Trigonal Ni4CuAu from first principles

Ni4CuAu was built from Ni2Cu (P-3m1) by making a 1 + 1 superlattice of Cu and Au (0001) planes ({111} on the underlying cubic axes).

Method
VASP relaxed the cell in PBEsol, with PBE PAW potentials (Ni, Cu, Au), a 500 eV cutoff, Gaussian smearing of 0.1 eV. That geometry also served for r2SCAN+SOC (VASP) and OFR2 (VASP). A copy was also relaxed with the machine-learned potential SevenNet-l3i5.

Computing times, on virtual CPUs of a shared AMD EPYC server
Method | k-points | One run
PBEsol (VASP) | 17×17×3 | not given
r2SCAN+SOC (VASP) | 17×17×3 | not given
OFR2 (VASP) | 17×17×3 | not given
r2SCAN (GPAW) | 17×17×3 | 7.3 min on 8 CPUs
SevenNet-l3i5 | n/a | under 1 s on 1 CPU
PBEsol+DMFT (w2dynamics) | 14×14×4 | not given
One run is the wall time to compute the 6-atom cell from scratch, at fixed geometry with those k-points, plus any analysis of its bands, orbitals and charges, which differs between methods. DMFT's k-points and times are for primitive cells, which can have fewer atoms, and one run covers its bands and all the iterations of its loop.

OFR2 is an orbital-free form of r2SCAN, made for metals, which takes the density's Laplacian in place of the kinetic energy density. The density of states is a broadened average over interpolated bands, and can be 20% or more from the value at the Fermi level itself. The spins were started parallel, and another order may lie lower. The k-mesh alone can make changes of about 3% in the density of states, so its trend here is hardly resolved.

Structure
The crystal is trigonal (P-3m1). Its primitive cell in extended XYZ format, in Å:
6
Lattice="2.598 0 0 -1.299 2.25 0 0 0 12.2538" pbc="T T T"
Ni 1.299 0.75 2.258
Ni 1.299 0.75 8.108
Ni 0 1.5 4.146
Ni 0 1.5 9.996
Au 0 0 0
Cu 0 0 6.127

Stability
At 0 K, SevenNet-l3i5 finds no imaginary vibration at the zone centre. In PBEsol it is unstable against its elements.

Properties
Formation energy (eV/atom): PBEsol gives 0.153, SevenNet-l3i5 gives 0.169
Spin moment per atom (μB): PBEsol gives 0.34, r2SCAN+SOC gives 0.46, OFR2 gives 0.38
Volume per atom (Å³): PBEsol gives 11.94, SevenNet-l3i5 gives 12.48
Bulk modulus (GPa): SevenNet-l3i5 gives 135
Density of states within 0.4 eV of E_F (states/eV per atom): PBEsol gives 1.33, r2SCAN+SOC gives 0.90, OFR2 gives 1.16

It has no band gap in PBEsol, and the states at the Fermi level are mainly Ni d. Dynamical mean-field theory (PBEsol+DMFT in w2dynamics; U = 8.5 eV and J = 0.93 eV on Ni d) describes the paramagnet at 600 K. Such results depend on U and J. The paramagnet is a Fermi liquid. It has a mass enhancement of 2.5 and no large unscreened d moment.